Relaxed structures: InGa2PAs2

In InGa2PAs2, every As atom was replaced by Sb or Bi. Each began in the structure of InGa2PAs2, and the atoms and the lattice relaxed within its symmetry.

InGa2PSb2 (I-4m2), held on the lattice of InGa2PAs2, relaxed in PBEsol (VASP):
{"group": "I-4m2", "cell": {"a": 4.042, "c": 17.257}, "sites": [["Ga", "4e", 0, 0, 0.3169], ["In", "2a", 0, 0, 0], ["P", "2c", 0, 0.5, 0.25], ["Sb", "4f", 0, 0.5, 0.598]]}
